Relaxed structures: Pb2F2ClBr

A uniaxial stress strained Pb2F2ClBr along [100]. Positive strain is tensile. The atoms and the rest of the lattice relaxed, so that the only stress is the imposed one.

Pb2F2ClBr (P4mm), -3% uniaxial strain along [100], relaxed in PBE:
{"group": "Pmm2", "cell": {"a": 4.033, "b": 4.181, "c": 7.99}, "sites": [["Br", "1d", 0.5, 0.5, 0.3562], ["Cl", "1a", 0, 0, 0.6683], ["F", "1b", 0, 0.5, 0.9966], ["F", "1c", 0.5, 0, 0.9958], ["Pb", "1a", 0, 0, 0.1836], ["Pb", "1d", 0.5, 0.5, 0.7997]]}

Pb2F2ClBr (P4mm), -1.5% uniaxial strain along [100], relaxed in PBE:
{"group": "Pmm2", "cell": {"a": 4.096, "b": 4.17, "c": 7.881}, "sites": [["Br", "1d", 0.5, 0.5, 0.3574], ["Cl", "1a", 0, 0, 0.6672], ["F", "1b", 0, 0.5, 0.9966], ["F", "1c", 0.5, 0, 0.9964], ["Pb", "1a", 0, 0, 0.1844], ["Pb", "1d", 0.5, 0.5, 0.798]]}

Pb2F2ClBr (P4mm), +1.5% uniaxial strain along [100], relaxed in PBE:
{"group": "Pmm2", "cell": {"a": 4.147, "b": 4.22, "c": 7.701}, "sites": [["Br", "1d", 0.5, 0.5, 0.6416], ["Cl", "1a", 0, 0, 0.3345], ["F", "1b", 0, 0.5, 0.0029], ["F", "1c", 0.5, 0, 0.0028], ["Pb", "1a", 0, 0, 0.8141], ["Pb", "1d", 0.5, 0.5, 0.2041]]}

Pb2F2ClBr (P4mm), +3% uniaxial strain along [100], relaxed in PBE:
{"group": "Pmm2", "cell": {"a": 4.137, "b": 4.283, "c": 7.617}, "sites": [["Br", "1d", 0.5, 0.5, 0.6416], ["Cl", "1a", 0, 0, 0.3355], ["F", "1b", 0, 0.5, 0.0027], ["F", "1c", 0.5, 0, 0.0023], ["Pb", "1a", 0, 0, 0.8131], ["Pb", "1d", 0.5, 0.5, 0.2047]]}

Pb2F2ClBr (P4mm), +3% uniaxial strain along [100], other dimensions held, relaxed in PBE:
{"group": "Pmm2", "cell": {"a": 4.158, "b": 4.283, "c": 7.789}, "sites": [["Br", "1d", 0.5, 0.5, 0.6446], ["Cl", "1a", 0, 0, 0.3289], ["F", "1b", 0, 0.5, 0.0036], ["F", "1c", 0.5, 0, 0.0027], ["Pb", "1a", 0, 0, 0.8181], ["Pb", "1d", 0.5, 0.5, 0.2022]]}
